Relaxed structures: Pt2CuAl

In Pt2CuAl, one Cu atom in 8 was replaced by Ni, Ag or Au. All runs used one cell of 32 atoms, in which the atoms and the lattice relaxed.

Pt2CuAl (P4/mmm), relaxed in r2SCAN+rVV10:
{"group": "P4/mmm", "cell": {"a": 3.956, "c": 3.481}, "sites": [["Al", "1c", 0.5, 0.5, 0], ["Cu", "1a", 0, 0, 0], ["Pt", "2e", 0, 0.5, 0.5]]}

Pt2CuAl (P4/mmm), relaxed in HSE12s:
{"group": "P4/mmm", "cell": {"a": 3.98, "c": 3.466}, "sites": [["Al", "1c", 0.5, 0.5, 0], ["Cu", "1a", 0, 0, 0], ["Pt", "2e", 0, 0.5, 0.5]]}

Ni substituting for Cu in Pt2CuAl (P4/mmm), 1 in 8, relaxed in r2SCAN:
{"group": "I4/mmm", "cell": {"a": 7.905, "c": 14.055}, "sites": [["Al", "8f", 0.25, 0.25, 0.25], ["Al", "8h", 0.247, 0.247, 0], ["Cu", "2b", 0, 0, 0.5], ["Cu", "4c", 0, 0.5, 0], ["Cu", "4d", 0, 0.5, 0.25], ["Cu", "4e", 0, 0, 0.2509], ["Ni", "2a", 0, 0, 0], ["Pt", "16n", 0, 0.2491, 0.1253], ["Pt", "16n", 0, 0.2504, 0.3754]]}

Ni substituting for Cu in Pt2CuAl (P4/mmm), 1 in 8, relaxed in PBEsol:
{"group": "I4/mmm", "cell": {"a": 7.856, "c": 14.085}, "sites": [["Al", "8f", 0.25, 0.25, 0.25], ["Al", "8h", 0.2469, 0.2469, 0], ["Cu", "2b", 0, 0, 0.5], ["Cu", "4c", 0, 0.5, 0], ["Cu", "4d", 0, 0.5, 0.25], ["Cu", "4e", 0, 0, 0.251], ["Ni", "2a", 0, 0, 0], ["Pt", "16n", 0, 0.2492, 0.1254], ["Pt", "16n", 0, 0.2503, 0.3755]]}

Ni substituting for Cu in Pt2CuAl (P4/mmm), 1 in 8, relaxed in r2SCAN+rVV10:
{"group": "I4/mmm", "cell": {"a": 7.879, "c": 14.01}, "sites": [["Al", "8f", 0.25, 0.25, 0.25], ["Al", "8h", 0.2471, 0.2471, 0], ["Cu", "2b", 0, 0, 0.5], ["Cu", "4c", 0, 0.5, 0], ["Cu", "4d", 0, 0.5, 0.25], ["Cu", "4e", 0, 0, 0.2509], ["Ni", "2a", 0, 0, 0], ["Pt", "16n", 0, 0.2491, 0.1253], ["Pt", "16n", 0, 0.2504, 0.3755]]}

Ni substituting for Cu in Pt2CuAl (P4/mmm), 1 in 8, relaxed in HSE06:
{"group": "I4/mmm", "cell": {"a": 7.915, "c": 14.025}, "sites": [["Al", "8f", 0.25, 0.25, 0.25], ["Al", "8h", 0.2465, 0.2465, 0], ["Cu", "2b", 0, 0, 0.5], ["Cu", "4c", 0, 0.5, 0], ["Cu", "4d", 0, 0.5, 0.25], ["Cu", "4e", 0, 0, 0.251], ["Ni", "2a", 0, 0, 0], ["Pt", "16n", 0, 0.2488, 0.1252], ["Pt", "16n", 0, 0.2504, 0.3754]]}

Ag substituting for Cu in Pt2CuAl (P4/mmm), 1 in 8, relaxed in r2SCAN:
{"group": "I4/mmm", "cell": {"a": 7.96, "c": 14.075}, "sites": [["Ag", "2a", 0, 0, 0], ["Al", "8f", 0.25, 0.25, 0.25], ["Al", "8h", 0.2478, 0.2478, 0.5], ["Cu", "2b", 0, 0, 0.5], ["Cu", "4c", 0, 0.5, 0], ["Cu", "4d", 0, 0.5, 0.25], ["Cu", "4e", 0, 0, 0.2504], ["Pt", "16n", 0, 0.2494, 0.3753], ["Pt", "16n", 0, 0.254, 0.1291]]}

Ag substituting for Cu in Pt2CuAl (P4/mmm), 1 in 8, relaxed in PBEsol:
{"group": "I4/mmm", "cell": {"a": 7.905, "c": 14.116}, "sites": [["Ag", "2a", 0, 0, 0], ["Al", "8f", 0.25, 0.25, 0.25], ["Al", "8h", 0.248, 0.248, 0.5], ["Cu", "2b", 0, 0, 0.5], ["Cu", "4c", 0, 0.5, 0], ["Cu", "4d", 0, 0.5, 0.25], ["Cu", "4e", 0, 0, 0.2505], ["Pt", "16n", 0, 0.2494, 0.3752], ["Pt", "16n", 0, 0.2537, 0.1289]]}

Ag substituting for Cu in Pt2CuAl (P4/mmm), 1 in 8, relaxed in r2SCAN+rVV10:
{"group": "I4/mmm", "cell": {"a": 7.933, "c": 14.033}, "sites": [["Ag", "2a", 0, 0, 0], ["Al", "8f", 0.25, 0.25, 0.25], ["Al", "8h", 0.2479, 0.2479, 0.5], ["Cu", "2b", 0, 0, 0.5], ["Cu", "4c", 0, 0.5, 0], ["Cu", "4d", 0, 0.5, 0.25], ["Cu", "4e", 0, 0, 0.2504], ["Pt", "16n", 0, 0.2494, 0.3752], ["Pt", "16n", 0, 0.2539, 0.129]]}

Ag substituting for Cu in Pt2CuAl (P4/mmm), 1 in 8, relaxed in HSE06:
{"group": "I4/mmm", "cell": {"a": 7.98, "c": 14.019}, "sites": [["Ag", "2a", 0, 0, 0], ["Al", "8f", 0.25, 0.25, 0.25], ["Al", "8h", 0.2478, 0.2478, 0.5], ["Cu", "2b", 0, 0, 0.5], ["Cu", "4c", 0, 0.5, 0], ["Cu", "4d", 0, 0.5, 0.25], ["Cu", "4e", 0, 0, 0.2505], ["Pt", "16n", 0, 0.2495, 0.3752], ["Pt", "16n", 0, 0.2537, 0.1289]]}

Au substituting for Cu in Pt2CuAl (P4/mmm), 1 in 8, relaxed in r2SCAN:
{"group": "I4/mmm", "cell": {"a": 7.946, "c": 14.156}, "sites": [["Al", "8f", 0.25, 0.25, 0.25], ["Al", "8h", 0.2479, 0.2479, 0.5], ["Au", "2a", 0, 0, 0], ["Cu", "2b", 0, 0, 0.5], ["Cu", "4c", 0, 0.5, 0], ["Cu", "4d", 0, 0.5, 0.25], ["Cu", "4e", 0, 0, 0.2515], ["Pt", "16n", 0, 0.2496, 0.3755], ["Pt", "16n", 0, 0.254, 0.13]]}

Au substituting for Cu in Pt2CuAl (P4/mmm), 1 in 8, relaxed in PBEsol:
{"group": "I4/mmm", "cell": {"a": 7.894, "c": 14.186}, "sites": [["Al", "8f", 0.25, 0.25, 0.25], ["Al", "8h", 0.2479, 0.2479, 0.5], ["Au", "2a", 0, 0, 0], ["Cu", "2b", 0, 0, 0.5], ["Cu", "4c", 0, 0.5, 0], ["Cu", "4d", 0, 0.5, 0.25], ["Cu", "4e", 0, 0, 0.2514], ["Pt", "16n", 0, 0.2496, 0.3754], ["Pt", "16n", 0, 0.2538, 0.1297]]}

Au substituting for Cu in Pt2CuAl (P4/mmm), 1 in 8, relaxed in r2SCAN+rVV10:
{"group": "I4/mmm", "cell": {"a": 7.919, "c": 14.114}, "sites": [["Al", "8f", 0.25, 0.25, 0.25], ["Al", "8h", 0.248, 0.248, 0.5], ["Au", "2a", 0, 0, 0], ["Cu", "2b", 0, 0, 0.5], ["Cu", "4c", 0, 0.5, 0], ["Cu", "4d", 0, 0.5, 0.25], ["Cu", "4e", 0, 0, 0.2515], ["Pt", "16n", 0, 0.2496, 0.3755], ["Pt", "16n", 0, 0.2539, 0.1299]]}

Au substituting for Cu in Pt2CuAl (P4/mmm), 1 in 8, relaxed in HSE12s:
{"group": "I4/mmm", "cell": {"a": 7.973, "c": 14.022}, "sites": [["Al", "8f", 0.25, 0.25, 0.25], ["Al", "8h", 0.248, 0.248, 0.5], ["Au", "2a", 0, 0, 0], ["Cu", "2b", 0, 0, 0.5], ["Cu", "4c", 0, 0.5, 0], ["Cu", "4d", 0, 0.5, 0.25], ["Cu", "4e", 0, 0, 0.2515], ["Pt", "16n", 0, 0.2498, 0.3754], ["Pt", "16n", 0, 0.2536, 0.1298]]}

Au substituting for Cu in Pt2CuAl (P4/mmm), 1 in 8, relaxed in HSE06:
{"group": "I4/mmm", "cell": {"a": 7.967, "c": 14.091}, "sites": [["Al", "8f", 0.25, 0.25, 0.25], ["Al", "8h", 0.2479, 0.2479, 0.5], ["Au", "2a", 0, 0, 0], ["Cu", "2b", 0, 0, 0.5], ["Cu", "4c", 0, 0.5, 0], ["Cu", "4d", 0, 0.5, 0.25], ["Cu", "4e", 0, 0, 0.2515], ["Pt", "16n", 0, 0.2498, 0.3754], ["Pt", "16n", 0, 0.2536, 0.1297]]}
